Relaxed structures: Si3Ge2Sn

The amount of As in Si3Ge2Sn was varied, by putting it in place of one Ge atom (site 1 of 2) in cells of 24 and 12 atoms. In each cell the atoms and the lattice relaxed.

As substituting for Ge (site 1 of 2) in Si3Ge2Sn (P3m1), 12.5% As, spin-polarized, relaxed in PBEsol (Quantum ESPRESSO):
{"group": "P3m1", "cell": {"a": 8.1, "c": 9.778}, "sites": [["As", "1a", 0, 0, 0.2512], ["Ge", "1c", "2/3", "1/3", 0.1699], ["Ge", "3d", 0.1713, 0.3427, 0.1724], ["Ge", "3d", 0.5022, 0.0044, 0.2563], ["Si", "1a", 0, 0, 0.4982], ["Si", "1b", "1/3", "2/3", 0.5665], ["Si", "1c", "2/3", "1/3", 0.9256], ["Si", "3d", 0.0005, 0.5002, 0.5009], ["Si", "3d", 0.166, 0.332, 0.9287], ["Si", "3d", 0.3332, 0.1666, 0.5641], ["Sn", "1b", "1/3", "2/3", 0.8332], ["Sn", "3d", 0.3323, 0.1662, 0.8296]]}

As substituting for Ge (site 1 of 2) in Si3Ge2Sn (P3m1), 25% As, relaxed in PBEsol (Quantum ESPRESSO):
12
Lattice="4.0734 0 0 -2.0367 3.5276 0 0 0 19.4874" pbc="T T T"
Ge 0 2.352 1.715
As 0 0 2.496
Si 0 0 4.896
Si 2.037 1.176 5.471
Sn 2.037 1.176 8.073
Si 0 2.352 9.015
Ge 0 2.352 11.41
Ge 0 0 12.193
Si 0 0 14.6
Si 2.037 1.176 15.258
Sn 2.037 1.176 17.861
Si 0 2.352 18.809
